Relaxed structures: CaTlInN2

In CaTlInN2, every In atom was replaced by Al, Sc or Ga. Each began in the structure of CaTlInN2, and the atoms and the lattice relaxed within its symmetry.

CaTlAlN2 (Cm), held on the lattice of CaTlInN2, relaxed in PBEsol (VASP):
{"group": "Cm", "cell": {"a": 6.012, "b": 3.452, "c": 7.982, "beta": 103.38}, "sites": [["Al", "2a", 0.261, 0.5, 0.811], ["Ca", "2a", 0.4936, 0.5, 0.4781], ["N", "2a", 0.1141, 0.5, 0.3264], ["N", "2a", 0.4089, 0, 0.742], ["Tl", "2a", 0.2225, 0, 0.1426]]}
